Relaxed structures: NiAg

Films of NiAg with (11-20) faces were cut to different thicknesses. Each has the bulk's composition, and bare surfaces. The in-plane lattice was held at the bulk's, and all atoms relaxed.

The (11-20) surface of NiAg (P-6m2), 5.5 Å film, spin-polarized, relaxed in PBE (VASP):
8
Lattice="4.4497 0 0 0 4.7332 0 0 0 17.0993" pbc="T T F"
Ag 2.225 0.866 6.37
Ni 0 2.22 6.985
Ag 2.225 3.261 7.798
Ni 0 4.697 7.778
Ag 2.225 0.895 9.302
Ni 0 2.331 9.322
Ni 0 4.586 10.114
Ag 2.225 3.232 10.729

The (11-20) surface of NiAg (P-6m2), 6.8 Å film, spin-polarized, relaxed in PBE (VASP):
10
Lattice="4.4497 0 0 0 4.7332 0 0 0 18.4658" pbc="T T F"
Ag 2.225 0.834 6.332
Ni 0 2.16 6.944
Ag 2.225 3.244 7.724
Ni 0 4.698 7.964
Ag 2.225 0.889 9.233
Ni 0 2.484 9.233
Ni 0 4.698 10.501
Ag 2.225 3.244 10.742
Ni 0 2.16 11.521
Ag 2.225 0.834 12.134

The (11-20) surface of NiAg (P-6m2), 8.2 Å film, spin-polarized, relaxed in PBE (VASP):
12
Lattice="4.4497 0 0 0 4.7332 0 0 0 19.8322" pbc="T T F"
Ag 2.225 0.845 6.308
Ni 0 2.104 7.099
Ag 2.225 3.253 7.695
Ni 0 4.612 7.984
Ag 2.225 0.919 9.162
Ni 0 2.465 9.403
Ni 0 0.099 10.429
Ag 2.225 3.286 10.67
Ni 0 2.246 11.848
Ag 2.225 0.887 12.137
Ni 0 4.471 12.733
Ag 2.225 3.212 13.525

The (11-20) surface of NiAg (P-6m2), 9.6 Å film, spin-polarized, relaxed in PBE (VASP):
14
Lattice="4.4497 0 0 0 4.7332 0 0 0 21.1986" pbc="T T F"
Ag 2.225 0.836 6.282
Ni 0 2.067 7.101
Ag 2.225 3.245 7.658
Ni 0 4.606 8.07
Ag 2.225 0.912 9.145
Ni 0 2.441 9.402
Ni 0 0.05 10.599
Ag 2.225 3.291 10.599
Ni 0 2.441 11.797
Ag 2.225 0.912 12.053
Ni 0 4.606 13.129
Ag 2.225 3.245 13.541
Ni 0 2.067 14.098
Ag 2.225 0.836 14.917
